Relaxed structures from a DFT study of Cr on Si's site in Si3N4 (P31c)

They can include metastable forms and reference structures, such as a clean host or a free molecule. Learned potentials proposed many of the starting structures, and made any amorphous part.

A periodic cell (CrN96Si71, charge -2, atomic moments summing to 3.3 μB), relaxed in r2SCAN:
168
Lattice="0 13.4278 0 11.6288 6.7139 0 -3.8763 6.7139 -11.2395" pbc="T T T"
Si 2.52 23.585 -11.235
N -2.727 8.874 -11.026
N 1.247 11.322 -11.019
N 5.306 13.377 -11.049
N -2.446 13.517 -10.984
N 1.208 15.566 -11.023
N -2.616 18 -11.027
N 5.045 18.16 -11.005
N 1.424 20.123 -11.021
N 5.065 22.286 -11.021
N 2.716 9.351 -9.701
N -1.692 11.127 -9.725
N 2.85 13.126 -9.709
N -1.149 16.057 -9.713
N 2.169 17.831 -9.697
N -1.021 19.828 -9.709
N 6.736 19.852 -9.706
N 6.064 24.545 -9.71
Si 1.318 12.313 -9.598
Si -1.638 12.864 -9.607
Si 6.127 12.868 -9.608
N 0.002 13.432 -9.588
N 7.773 13.392 -9.608
Si 0.316 15.132 -9.596
Si 8.027 15.113 -9.571
Si -2.551 19.004 -9.612
Si 5.197 19.025 -9.606
Si 2.252 19.568 -9.594
Si 4.183 21.852 -9.589
N 6.544 15.833 -9.491
N 3.864 20.171 -9.55
N 0.004 8.956 -8.754
N 3.852 15.664 -8.699
N 7.75 22.384 -8.743
Si -1.357 9.99 -8.458
Si -0.229 7.27 -8.431
Si 1.568 9.61 -8.433
Si 3.656 13.975 -8.423
Si -2.306 16.317 -8.445
Si 5.437 16.308 -8.377
Si 2.517 16.707 -8.418
Si 7.533 20.693 -8.439
Si 6.4 23.422 -8.435
N -2.598 8.81 -8.22
N 1.205 11.297 -8.211
N 5.28 13.41 -8.197
N -2.454 13.451 -8.209
N 1.232 15.547 -8.204
N -2.663 18.002 -8.219
N 5.084 18.015 -8.194
N 1.414 20.166 -8.21
N 5.119 22.271 -8.206
N -1.03 7.022 -6.894
N 2.178 9.03 -6.899
N -1.167 10.806 -6.916
N 6.591 10.812 -6.899
N 2.833 13.721 -6.895
N -1.689 15.742 -6.919
N 2.706 17.536 -6.888
N 6.722 20.451 -6.903
Si 2.24 7.293 -6.788
Si 0.303 11.726 -6.791
Si 8.06 11.738 -6.806
N -0.007 13.428 -6.78
N 7.739 13.437 -6.801
Si -1.637 14.009 -6.791
Si 6.102 14.009 -6.783
Si 1.31 14.553 -6.783
Si 9.065 14.55 -6.797
N 5.976 15.733 -6.801
Si 4.187 18.444 -6.787
N 3.871 20.148 -6.768
Si 5.191 21.266 -6.791
N 0.004 17.915 -5.957
N 3.869 11.187 -5.932
N 7.736 17.891 -5.925
Si -1.352 16.886 -5.661
Si -0.223 6.167 -5.619
Si 2.519 10.155 -5.625
Si 5.446 10.541 -5.62
Si 3.646 12.874 -5.617
Si 6.374 16.866 -5.587
Si 9.316 17.236 -5.641
Si 1.565 17.251 -5.617
Si 7.515 19.583 -5.628
N 1.419 6.699 -5.396
N 5.083 8.852 -5.406
N 1.24 11.316 -5.405
N 9.002 11.333 -5.431
N 5.29 13.385 -5.396
N 1.205 15.562 -5.398
N 8.947 15.554 -5.408
N 5.1 18.032 -5.387
N 9.163 20.106 -5.416
N -1.17 16.061 -4.161
N -1.03 6.403 -4.085
N 2.717 9.33 -4.1
N 6.06 11.109 -4.087
N 2.833 13.12 -4.087
N 6.593 16.055 -4.058
N 2.173 17.828 -4.082
N 9.966 17.795 -4.125
N 6.699 19.838 -4.106
Si 2.237 6.135 -3.968
N 3.864 6.717 -3.969
Si 4.192 8.415 -3.98
Si 1.298 12.308 -3.976
Si 9.062 12.293 -3.982
Si 6.115 12.843 -3.971
N -0.026 13.425 -3.975
N 7.745 13.424 -3.989
Si 0.28 15.137 -3.974
Si 8.057 15.125 -3.978
Si 5.18 19.024 -3.975
Si 9.978 19.525 -3.996
N 7.738 8.918 -3.175
N 0.004 8.944 -3.141
N 3.875 15.664 -3.14
Si 9.325 9.569 -2.853
Si 7.53 7.233 -2.821
Si -0.225 7.26 -2.802
Si 1.574 9.594 -2.824
Si 6.418 9.971 -2.818
Si 3.635 13.983 -2.807
Si 5.439 16.323 -2.799
Si 2.521 16.693 -2.807
Si 10.28 16.689 -2.826
N 1.428 6.752 -2.587
N 5.117 8.826 -2.594
N 1.207 11.276 -2.604
N 8.925 11.266 -2.624
N 5.281 13.45 -2.591
N 1.25 15.526 -2.607
N 8.993 15.548 -2.602
N 5.091 18.013 -2.589
N 9.103 19.981 -2.609
N 10.009 8.835 -1.535
N 2.759 4.052 -1.274
N 6.72 7.016 -1.28
N 2.209 9.036 -1.298
N 6.595 10.798 -1.291
N 2.835 13.75 -1.268
N 10.598 13.793 -1.274
N 6.038 15.746 -1.266
N 10.475 17.494 -1.284
Si 4.19 5.008 -1.167
N 3.878 6.712 -1.162
Si 9.991 7.216 -1.248
Si 2.25 7.304 -1.157
Si 5.194 7.836 -1.17
Si 0.324 11.694 -1.168
Si 8.082 11.729 -1.161
N 0.008 13.372 -1.172
N 7.735 13.45 -1.207
Si 6.117 14.009 -1.173
Si 1.273 14.554 -1.161
Si 9.054 14.559 -1.169
N 0.131 4.636 -0.516
N 3.888 11.196 -0.323
N 7.745 17.899 -0.316
Si 1.536 3.858 -0.034
Si 7.538 6.162 -0.005
Cr 10.34 10.082 -0.024
Si 2.547 10.15 -0.013
Si 5.463 10.542 -0.007
Si 3.657 12.883 -0.006
Si 11.421 12.901 -0.017
Si 9.322 17.256 -0.001

A periodic cell (CrN96Si71, charge -4, atomic moments summing to 3.1 μB), relaxed in r2SCAN:
168
Lattice="0 13.4278 0 11.6288 6.7139 0 -3.8763 6.7139 -11.2395" pbc="T T T"
Si 1.617 17.247 -11.231
Si 7.515 19.536 -11.236
Si 2.519 23.578 -11.234
Si 5.461 24.033 -11.196
N 5.3 13.298 -11.119
N -2.559 8.808 -11.004
N 1.241 11.311 -11.011
N -2.462 13.478 -10.994
N 1.222 15.556 -11.022
N -2.576 17.952 -11.047
N 5.04 18.176 -11.026
N 1.448 20.112 -11.027
N 5.079 22.314 -11.018
Cr 6.393 16.656 -10.784
N 2.711 9.342 -9.7
N -1.66 11.123 -9.718
N 2.847 13.13 -9.711
N -1.134 16.035 -9.707
N 2.174 17.829 -9.682
N -0.945 19.755 -9.702
N 6.722 19.854 -9.694
N 6.084 24.618 -9.701
Si 1.325 12.314 -9.598
Si -1.638 12.855 -9.612
Si 6.183 13.182 -9.598
N 7.933 13.289 -9.635
N 0.005 13.43 -9.585
Si 8.087 15.019 -9.619
Si 0.342 15.126 -9.586
Si -2.466 18.912 -9.606
Si 5.205 18.961 -9.577
Si 2.284 19.568 -9.589
N 3.882 20.179 -9.551
Si 4.199 21.851 -9.594
N 6.395 15.035 -9.499
N -0.001 8.942 -8.743
N 3.892 15.665 -8.698
N 7.748 22.39 -8.736
Si 5.575 16.379 -8.604
Si -1.364 9.984 -8.458
Si 6.394 23.471 -8.469
Si -0.211 7.248 -8.434
Si 1.565 9.605 -8.435
Si 3.67 13.982 -8.409
Si -2.298 16.282 -8.429
Si 2.578 16.705 -8.402
Si 7.52 20.698 -8.444
N -2.624 8.827 -8.228
N 1.205 11.293 -8.212
N -2.455 13.459 -8.215
N 1.252 15.552 -8.197
N -2.604 17.961 -8.187
N 1.433 20.171 -8.201
N 5.121 22.289 -8.205
N 5.213 13.283 -8.112
N 4.943 18.071 -8.141
N -1.037 7.018 -6.903
N 2.166 9.044 -6.891
N -1.167 10.801 -6.909
N 6.61 10.799 -6.895
N 2.816 13.722 -6.884
N -1.684 15.723 -6.892
N 6.043 15.772 -6.901
N 2.668 17.534 -6.852
N 6.722 20.465 -6.894
Si 2.235 7.311 -6.773
Si 0.304 11.722 -6.793
Si 8.066 11.736 -6.816
N -0.008 13.422 -6.781
N 7.73 13.433 -6.815
Si -1.638 13.994 -6.79
Si 6.085 14.045 -6.822
Si 1.307 14.555 -6.781
Si 9.046 14.552 -6.816
Si 5.189 21.281 -6.794
Si 4.134 18.465 -6.745
N 3.854 20.186 -6.712
N 3.879 11.191 -5.922
N -0.021 17.908 -5.926
N 7.732 17.903 -5.917
Si -0.241 6.166 -5.615
Si 2.526 10.165 -5.621
Si 5.462 10.545 -5.628
Si 3.661 12.885 -5.629
Si -1.372 16.87 -5.623
Si 6.359 16.864 -5.64
Si 1.538 17.242 -5.599
Si 9.307 17.24 -5.637
Si 7.512 19.59 -5.625
N 1.403 6.699 -5.39
N 5.088 8.861 -5.397
N 1.238 11.314 -5.404
N 8.99 11.33 -5.42
N 5.291 13.432 -5.391
N 1.181 15.555 -5.388
N 8.955 15.555 -5.415
N 5.091 18.035 -5.371
N 9.166 20.098 -5.416
N -1.178 2.628 -4.106
N -1.04 6.412 -4.082
N 2.716 9.33 -4.098
N 6.061 11.119 -4.09
N 2.843 13.116 -4.09
N 6.588 16.06 -4.082
N 2.159 17.823 -4.069
N 9.961 17.798 -4.116
N 6.703 19.848 -4.097
Si 2.229 6.132 -3.965
N 3.861 6.715 -3.95
Si 4.192 8.416 -3.978
Si 1.308 12.305 -3.975
Si 9.054 12.298 -3.979
Si 6.117 12.858 -3.987
N -0.019 13.417 -3.979
N 7.746 13.435 -3.999
Si 0.277 15.129 -3.958
Si 8.059 15.135 -3.986
Si 5.184 19.024 -3.965
Si 9.983 19.53 -3.993
N 7.749 8.94 -3.154
N 0.003 8.941 -3.128
N 3.871 15.665 -3.134
Si -0.237 7.256 -2.787
Si 7.538 7.257 -2.817
Si 1.574 9.591 -2.817
Si 9.34 9.591 -2.763
Si 6.422 9.986 -2.812
Si 3.649 13.975 -2.813
Si 5.441 16.323 -2.81
Si 2.514 16.692 -2.791
Si 10.28 16.695 -2.809
N 1.414 6.736 -2.585
N 5.121 8.83 -2.594
N 1.21 11.276 -2.6
N 8.927 11.287 -2.619
N 5.293 13.452 -2.598
N 1.258 15.508 -2.598
N 8.996 15.548 -2.604
N 5.085 18.01 -2.582
N 9.133 20.054 -2.625
N 9.967 8.92 -1.383
N 2.738 4.064 -1.268
N 6.715 7.004 -1.29
N 2.224 9.009 -1.307
N 6.596 10.814 -1.293
N 2.858 13.7 -1.284
N 10.599 13.765 -1.262
N 6.03 15.747 -1.271
N 10.479 17.506 -1.279
Si 4.18 4.998 -1.156
N 3.875 6.705 -1.157
Si 2.238 7.278 -1.153
Si 9.99 7.273 -1.228
Si 5.196 7.828 -1.171
Si 0.326 11.702 -1.151
Si 8.09 11.747 -1.156
N 0.013 13.387 -1.179
N 7.741 13.47 -1.222
Si 6.127 14.013 -1.178
Si 1.312 14.531 -1.154
Si 9.066 14.57 -1.153
N 0.073 4.529 -0.397
N 3.915 11.164 -0.335
N 7.73 17.885 -0.324
Si 1.517 3.817 -0.002
Si 7.538 6.146 -0.008
Si 2.578 10.114 -0.023
Si 3.693 12.851 -0.015

A periodic cell (CrN96Si71, charge -3, atomic moments summing to 3.7 μB), relaxed in r2SCAN:
168
Lattice="0 13.4278 0 11.6288 6.7139 0 -3.8763 6.7139 -11.2395" pbc="T T T"
Si 2.516 23.59 -11.236
N 5.314 13.369 -11.06
N -2.636 8.825 -11.005
N 1.242 11.323 -11.015
N -2.472 13.477 -10.988
N 1.204 15.563 -11.023
N -2.615 17.981 -11.021
N 4.954 18.221 -10.962
N 1.424 20.12 -11.025
N 5.063 22.28 -11.023
N 2.716 9.368 -9.697
N -1.685 11.116 -9.723
N 2.852 13.129 -9.71
N -1.149 16.047 -9.713
N 2.153 17.831 -9.688
N -1.018 19.817 -9.711
N 6.72 19.853 -9.691
N 6.061 24.544 -9.715
Si 1.317 12.315 -9.597
Si -1.647 12.845 -9.611
Si 6.131 12.87 -9.615
N -0.004 13.429 -9.586
N 7.769 13.403 -9.612
Si 0.318 15.127 -9.593
Si 8.039 15.136 -9.596
Si -2.558 19.01 -9.621
Si 5.176 19.049 -9.577
Si 2.249 19.57 -9.594
Si 4.178 21.864 -9.587
N 6.629 15.956 -9.459
N 3.846 20.198 -9.516
N 0.014 8.955 -8.75
N 3.866 15.675 -8.685
N 7.746 22.382 -8.744
Si -1.352 9.984 -8.463
Si -2.312 16.315 -8.456
Si -0.233 7.27 -8.435
Si 1.57 9.616 -8.43
Si 3.658 13.987 -8.425
Si 5.462 16.335 -8.386
Si 2.523 16.708 -8.416
Si 7.532 20.687 -8.441
Si 6.398 23.422 -8.438
N -2.573 8.792 -8.224
N 1.21 11.302 -8.206
N -2.454 13.448 -8.208
N 5.284 13.422 -8.208
N 1.238 15.542 -8.202
N -2.672 18.001 -8.232
N 5.07 18.03 -8.172
N 1.408 20.163 -8.206
N 5.115 22.279 -8.202
N -1.027 7.019 -6.895
N 2.179 9.031 -6.897
N -1.167 10.803 -6.914
N 6.588 10.814 -6.905
N 2.835 13.72 -6.895
N -1.692 15.745 -6.933
N 2.702 17.532 -6.879
N 6.724 20.459 -6.897
Si 2.239 7.293 -6.787
Si 0.3 11.727 -6.791
Si 8.056 11.745 -6.82
N -0.009 13.429 -6.777
N 7.737 13.441 -6.808
Si -1.639 14.011 -6.79
Si 6.102 14.018 -6.79
Si 9.067 14.549 -6.804
Si 1.31 14.553 -6.774
N 5.969 15.738 -6.796
Si 4.179 18.445 -6.77
N 3.869 20.152 -6.752
Si 5.189 21.268 -6.79
N 0.009 17.919 -5.976
N 3.868 11.183 -5.932
N 7.733 17.895 -5.919
Si -1.352 16.896 -5.681
Si -0.221 6.166 -5.623
Si 2.516 10.155 -5.621
Si 5.447 10.541 -5.622
Si 3.644 12.87 -5.619
Si 6.371 16.866 -5.583
Si 1.559 17.241 -5.612
Si 9.314 17.235 -5.642
Si 7.514 19.588 -5.622
N 9.005 11.347 -5.457
N 1.419 6.701 -5.395
N 5.083 8.852 -5.403
N 1.236 11.315 -5.404
N 5.291 13.378 -5.405
N 1.193 15.557 -5.39
N 8.946 15.554 -5.412
N 5.1 18.035 -5.373
N 9.163 20.107 -5.411
N -1.183 2.658 -4.191
N -1.029 6.405 -4.094
N 2.716 9.324 -4.1
N 6.062 11.102 -4.092
N 2.832 13.118 -4.09
N 2.168 17.825 -4.08
N 9.971 17.784 -4.125
N 6.697 19.843 -4.099
Si 2.233 6.131 -3.967
N 3.862 6.714 -3.962
Si 4.191 8.411 -3.979
Si 1.294 12.31 -3.973
Si 9.056 12.306 -4.006
Si 6.115 12.839 -3.977
N -0.036 13.422 -3.969
N 7.739 13.434 -4.013
Si 8.057 15.129 -3.979
N 6.598 16.067 -4.049
Si 5.18 19.026 -3.962
Si 9.971 19.516 -3.987
Si 0.25 15.147 -3.949
N 0.004 8.928 -3.137
N 7.754 8.916 -3.136
N 3.881 15.67 -3.14
Si -0.235 7.243 -2.79
Si 7.538 7.229 -2.807
Si 1.573 9.579 -2.822
Si 9.344 9.591 -2.834
Si 6.422 9.969 -2.811
Si 3.634 13.988 -2.811
Si 5.44 16.326 -2.791
Si 2.519 16.69 -2.8
Si 10.282 16.675 -2.824
N 8.909 11.288 -2.657
N 1.419 6.738 -2.586
N 5.116 8.821 -2.596
N 1.212 11.262 -2.609
N 5.28 13.452 -2.603
N 1.277 15.503 -2.617
N 8.997 15.536 -2.601
N 5.081 18.014 -2.577
N 9.092 19.943 -2.594
N 10.225 8.763 -1.706
N 2.729 4.061 -1.271
N 6.706 7.005 -1.28
Si 10.028 7.201 -1.259
N 2.202 9.022 -1.293
N 6.562 10.818 -1.305
N 2.842 13.73 -1.28
N 10.592 13.754 -1.267
N 6.034 15.746 -1.259
N 10.481 17.478 -1.283
Si 4.166 5.002 -1.156
N 3.864 6.71 -1.156
Si 5.185 7.831 -1.169
Si 0.334 11.671 -1.166
Si 8.082 11.701 -1.161
N 0.034 13.336 -1.161
N 7.727 13.447 -1.232
Si 6.119 14.004 -1.18
Si 1.278 14.545 -1.157
Si 9.053 14.534 -1.167
Si 2.228 7.285 -1.145
N 0.034 4.522 -0.409
N 3.884 11.187 -0.318
N 7.744 17.901 -0.316
Cr 9.895 9.87 -0.093
Si 1.481 3.826 -0.024
Si 7.541 6.167 -0.009
Si 2.549 10.138 -0.011
Si 5.465 10.54 -0.005
Si 11.388 12.809 -0.005
Si 3.658 12.878 -0.011
Si 9.32 17.25 -0.007

A periodic cell (CrN96Si71, charge -1, atomic moments summing to 2.6 μB), relaxed in r2SCAN:
168
Lattice="0 13.4278 0 11.6288 6.7139 0 -3.8763 6.7139 -11.2395" pbc="T T T"
N -2.813 8.913 -11.064
N 1.253 11.312 -11.024
N 5.303 13.363 -11.035
N -2.433 13.521 -10.985
N 1.211 15.565 -11.029
N -2.618 18.012 -11.033
N 5.149 18.087 -11.036
N 1.426 20.119 -11.025
N 5.073 22.276 -11.029
N 2.719 9.331 -9.708
N -1.678 11.124 -9.723
N 2.852 13.116 -9.712
N -1.146 16.057 -9.715
N 2.184 17.824 -9.708
N -1.026 19.838 -9.716
N 6.739 19.852 -9.706
N 6.067 24.53 -9.711
Si 1.321 12.305 -9.602
Si 6.125 12.844 -9.602
Si -1.626 12.868 -9.603
N 0.01 13.43 -9.592
N 7.767 13.397 -9.605
Si 0.321 15.131 -9.602
Si 8.026 15.108 -9.566
N 6.55 15.895 -9.561
Si -2.551 19.004 -9.61
Si 5.21 19.004 -9.623
Si 2.256 19.56 -9.603
N 3.881 20.141 -9.586
Si 4.192 21.835 -9.6
N 0.005 8.951 -8.759
N 3.854 15.655 -8.716
N 7.759 22.378 -8.742
Si -0.221 7.264 -8.435
Si 1.574 9.602 -8.437
Si -1.348 9.987 -8.448
Si 3.656 13.966 -8.428
Si -2.298 16.315 -8.442
Si 5.429 16.3 -8.398
Si 2.518 16.699 -8.427
Si 7.538 20.691 -8.431
Si 6.404 23.408 -8.435
N -2.603 8.808 -8.227
N 1.209 11.289 -8.217
N -2.449 13.445 -8.209
N 5.29 13.418 -8.204
N 1.236 15.542 -8.209
N -2.659 18 -8.219
N 5.084 18.003 -8.213
N 1.422 20.162 -8.219
N 5.123 22.253 -8.215
N -1.023 7.016 -6.899
N 2.182 9.024 -6.903
N -1.16 10.803 -6.912
N 6.595 10.804 -6.902
N 2.841 13.719 -6.898
N -1.684 15.737 -6.912
N 2.71 17.529 -6.899
N 6.726 20.442 -6.903
Si 2.244 7.288 -6.792
Si 0.312 11.723 -6.794
Si 8.066 11.726 -6.8
N 0 13.424 -6.784
N 7.749 13.427 -6.797
Si -1.631 14.003 -6.791
Si 6.112 14.001 -6.785
Si 1.316 14.547 -6.789
Si 9.072 14.543 -6.798
N 6.012 15.729 -6.843
Si 4.19 18.439 -6.799
N 3.874 20.142 -6.783
Si 5.195 21.258 -6.794
N 3.874 11.184 -5.935
N 0.003 17.904 -5.942
N 7.744 17.888 -5.936
Si -0.219 6.16 -5.621
Si 2.525 10.149 -5.628
Si 5.449 10.534 -5.623
Si 3.652 12.87 -5.62
Si -1.35 16.871 -5.644
Si 6.385 16.86 -5.606
Si 1.571 17.247 -5.624
Si 9.32 17.236 -5.639
Si 7.523 19.577 -5.629
N 1.424 6.691 -5.402
N 5.084 8.845 -5.41
N 1.246 11.31 -5.41
N 9.005 11.321 -5.42
N 5.296 13.388 -5.399
N 1.21 15.559 -5.404
N 8.955 15.552 -5.414
N 5.108 18.022 -5.404
N 9.169 20.103 -5.417
N -1.026 6.403 -4.088
N 2.72 9.327 -4.101
N 6.06 11.107 -4.09
N 2.841 13.117 -4.087
N -1.171 16.04 -4.131
N 6.595 16.044 -4.077
N 2.183 17.823 -4.089
N 9.96 17.801 -4.12
N 6.708 19.827 -4.106
Si 2.244 6.131 -3.974
N 3.872 6.709 -3.976
Si 4.194 8.41 -3.984
Si 1.308 12.303 -3.982
Si 9.068 12.294 -3.981
Si 6.118 12.839 -3.973
N -0.013 13.421 -3.981
N 7.749 13.42 -3.985
Si 0.295 15.127 -3.987
Si 8.063 15.121 -3.986
Si 5.186 19.014 -3.988
Si 9.989 19.531 -3.999
N 7.73 8.922 -3.185
N 0.008 8.949 -3.145
N 3.88 15.658 -3.142
Si 7.527 7.238 -2.829
Si -0.217 7.266 -2.814
Si 1.578 9.6 -2.826
Si 9.304 9.567 -2.847
Si 6.408 9.973 -2.82
Si 3.644 13.978 -2.808
Si 5.448 16.314 -2.81
Si 2.531 16.689 -2.82
Si 10.282 16.69 -2.827
N 1.43 6.743 -2.589
N 5.116 8.823 -2.595
N 1.21 11.284 -2.603
N 8.947 11.263 -2.621
N 5.286 13.443 -2.591
N 1.243 15.537 -2.611
N 8.995 15.544 -2.607
N 5.096 18.004 -2.599
N 9.131 20.044 -2.616
N 9.887 8.886 -1.415
N 2.764 4.055 -1.285
N 6.725 7.011 -1.287
N 2.209 9.038 -1.3
N 6.61 10.792 -1.288
N 2.832 13.762 -1.265
N 10.607 13.795 -1.282
N 6.052 15.735 -1.278
N 10.473 17.5 -1.287
Si 4.206 5.007 -1.176
N 3.884 6.708 -1.168
Si 9.971 7.225 -1.216
Si 2.259 7.307 -1.166
Si 5.199 7.833 -1.172
Si 0.319 11.704 -1.174
Si 8.104 11.708 -1.159
N -0.007 13.392 -1.177
N 7.751 13.423 -1.192
Si 6.128 13.997 -1.174
Si 1.271 14.555 -1.178
Si 9.056 14.554 -1.178
N 0.151 4.665 -0.462
N 3.888 11.197 -0.326
N 7.748 17.891 -0.32
Cr 10.485 10.081 -0.058
Si 1.584 3.873 -0.031
Si 7.533 6.152 -0.007
Si 2.543 10.153 -0.015
Si 5.464 10.538 -0.012
Si 3.657 12.883 -0.008
Si 11.429 12.958 -0.007
Si 6.402 16.858 -0.002
Si 9.324 17.248 -0.004

A periodic cell (CrN96Si71, charge +1, atomic moments summing to 0.9 μB), relaxed in r2SCAN:
168
Lattice="0 13.4278 0 11.6288 6.7139 0 -3.8763 6.7139 -11.2395" pbc="T T T"
Si -2.266 10.543 -11.238
N -2.751 8.878 -11.052
N 1.245 11.311 -11.026
N -2.442 13.443 -11.017
N 5.298 13.405 -11.032
N 1.209 15.564 -11.024
N -2.627 18.023 -11.026
N 5.153 18.033 -11.024
N 1.424 20.118 -11.022
N 5.083 22.277 -11.027
N 2.717 9.333 -9.71
N -1.693 11.118 -9.708
N 2.847 13.116 -9.712
N -1.158 16.048 -9.714
N 6.576 16.018 -9.652
N 2.207 17.827 -9.716
N -1.034 19.846 -9.714
N 6.73 19.839 -9.712
N 6.061 24.54 -9.712
Si 1.315 12.303 -9.601
Si 6.118 12.843 -9.604
Si -1.626 12.86 -9.594
N 0.001 13.427 -9.597
N 7.75 13.425 -9.603
Si 0.312 15.129 -9.601
Si 8.082 15.109 -9.584
Si -2.558 19.014 -9.605
Si 5.201 19.04 -9.562
Si 2.247 19.563 -9.599
N 3.881 20.143 -9.595
Si 4.19 21.85 -9.599
N 0 8.952 -8.75
N 3.855 15.659 -8.74
N 7.753 22.38 -8.749
Si -0.221 7.264 -8.433
Si 1.574 9.604 -8.433
Si -1.342 9.99 -8.426
Si 3.647 13.966 -8.431
Si -2.302 16.32 -8.439
Si 5.402 16.303 -8.385
Si 2.509 16.702 -8.428
Si 7.537 20.7 -8.422
Si 6.401 23.415 -8.433
N -2.624 8.828 -8.217
N 1.201 11.29 -8.217
N -2.455 13.448 -8.213
N 5.3 13.46 -8.222
N 1.236 15.544 -8.213
N -2.668 18.006 -8.219
N 5.083 17.999 -8.21
N 1.421 20.161 -8.217
N 5.125 22.253 -8.216
N -1.027 7.02 -6.902
N 2.185 9.027 -6.902
N -1.162 10.808 -6.901
N 6.59 10.809 -6.902
N 2.844 13.728 -6.901
N -1.691 15.74 -6.908
N 6.047 15.736 -6.879
N 2.711 17.523 -6.9
N 6.72 20.441 -6.904
Si 2.243 7.294 -6.79
Si 0.313 11.726 -6.788
Si 8.064 11.724 -6.796
N -0.002 13.427 -6.786
N 7.751 13.427 -6.791
Si -1.63 14.007 -6.79
Si 6.119 13.999 -6.785
Si 1.314 14.548 -6.791
Si 9.071 14.544 -6.787
Si 4.179 18.442 -6.78
N 3.874 20.141 -6.789
Si 5.191 21.264 -6.789
N 3.874 11.188 -5.936
N -0.001 17.903 -5.941
N 7.748 17.898 -5.938
Si -0.22 6.162 -5.626
Si 2.523 10.153 -5.625
Si 5.445 10.536 -5.625
Si 3.65 12.874 -5.621
Si -1.353 16.87 -5.638
Si 6.397 16.87 -5.612
Si 1.567 17.249 -5.622
Si 9.321 17.247 -5.626
Si 7.527 19.586 -5.626
N 1.422 6.691 -5.405
N 5.084 8.847 -5.406
N 1.245 11.314 -5.406
N 8.996 11.313 -5.41
N 5.296 13.398 -5.404
N 1.206 15.562 -5.407
N 8.954 15.56 -5.408
N 5.114 18.024 -5.404
N 9.17 20.115 -5.411
N -1.169 2.612 -4.11
N -1.027 6.407 -4.093
N 2.715 9.329 -4.096
N 6.061 11.111 -4.089
N 2.847 13.121 -4.087
N 6.591 16.046 -4.087
N 2.185 17.824 -4.09
N 9.942 17.818 -4.099
N 6.717 19.829 -4.097
Si 2.244 6.131 -3.982
N 3.872 6.711 -3.978
Si 4.186 8.412 -3.984
Si 1.315 12.303 -3.981
Si 9.071 12.307 -3.992
Si 6.119 12.844 -3.979
N -0.005 13.424 -3.978
N 7.751 13.424 -3.975
Si 0.306 15.125 -3.991
Si 8.062 15.127 -3.982
Si 5.187 19.017 -3.981
Si 9.996 19.549 -3.996
N 7.735 8.937 -3.148
N 0 8.951 -3.127
N 3.877 15.664 -3.125
Si 9.299 9.591 -2.861
Si 7.521 7.248 -2.82
Si -0.218 7.266 -2.823
Si 1.574 9.604 -2.821
Si 6.391 9.976 -2.822
Si 3.654 13.978 -2.812
Si 5.449 16.316 -2.812
Si 2.525 16.694 -2.821
Si 10.277 16.699 -2.819
N 1.42 6.729 -2.592
N 5.113 8.826 -2.595
N 1.21 11.288 -2.598
N 8.967 11.282 -2.606
N 5.296 13.444 -2.592
N 1.235 15.544 -2.603
N 8.995 15.541 -2.599
N 5.085 18.003 -2.596
N 9.159 20.127 -2.609
N 2.725 4.085 -1.282
N 6.723 7.017 -1.283
N 2.193 9.032 -1.288
N 9.928 8.973 -1.349
N 6.606 10.79 -1.279
N 2.844 13.75 -1.272
N 10.595 13.745 -1.284
N 6.067 15.737 -1.28
N 10.468 17.517 -1.283
Si 4.199 5.015 -1.174
N 3.879 6.713 -1.168
Si 9.996 7.235 -1.197
Si 2.257 7.303 -1.181
Si 5.194 7.836 -1.171
Si 0.319 11.709 -1.173
Si 8.058 11.721 -1.206
N 0.002 13.411 -1.174
N 7.755 13.418 -1.167
Si 6.117 14.005 -1.169
Si 1.303 14.545 -1.19
Si 9.058 14.559 -1.176
N 0.054 4.552 -0.344
N 3.881 11.193 -0.314
N 7.751 17.901 -0.317
Si 7.526 6.16 -0.006
Cr 10.349 10.131 -0.013
Si 2.53 10.153 -0.007
Si 5.45 10.535 -0.003
Si 3.654 12.881 -0.002
Si 11.422 12.959 0
Si 6.401 16.865 -0.004
Si 9.324 17.251 -0.005
